Relaxed structures: SrHfSb6

Hydrostatic pressure was applied to SrHfSb6. The atoms and the lattice relaxed at each pressure.

SrHfSb6 (Cm), at 1.5 GPa, relaxed in PBE (VASP):
{"group": "Cm", "cell": {"a": 9.299, "b": 8.488, "c": 5.922, "beta": 106.74}, "sites": [["Hf", "2a", 0.1671, 0, 0.349], ["Sb", "2a", 0.0434, 0.5, 0.212], ["Sb", "2a", 0.4665, 0, 0.7019], ["Sb", "4b", 0.1327, 0.1845, 0.7694], ["Sb", "4b", 0.3647, 0.2793, 0.2377], ["Sr", "2a", 0.3282, 0.5, 0.7229]]}

SrHfSb6 (Cm), at 3 GPa, relaxed in PBE (VASP):
{"group": "Cm", "cell": {"a": 9.177, "b": 8.431, "c": 5.845, "beta": 106.29}, "sites": [["Hf", "2a", 0.1638, 0, 0.3374], ["Sb", "2a", 0.0459, 0.5, 0.2147], ["Sb", "2a", 0.4631, 0, 0.7002], ["Sb", "4b", 0.1339, 0.1849, 0.7723], ["Sb", "4b", 0.3656, 0.2821, 0.2396], ["Sr", "2a", 0.3284, 0.5, 0.724]]}

SrHfSb6 (Cm), at 6 GPa, relaxed in PBE (VASP):
{"group": "Cm", "cell": {"a": 8.948, "b": 8.353, "c": 5.699, "beta": 104.58}, "sites": [["Hf", "2a", 0.1556, 0, 0.3154], ["Sb", "2a", 0.0592, 0.5, 0.2168], ["Sb", "2a", 0.4538, 0, 0.6928], ["Sb", "4b", 0.1354, 0.1853, 0.7779], ["Sb", "4b", 0.3664, 0.2807, 0.2442], ["Sr", "2a", 0.3279, 0.5, 0.7307]]}
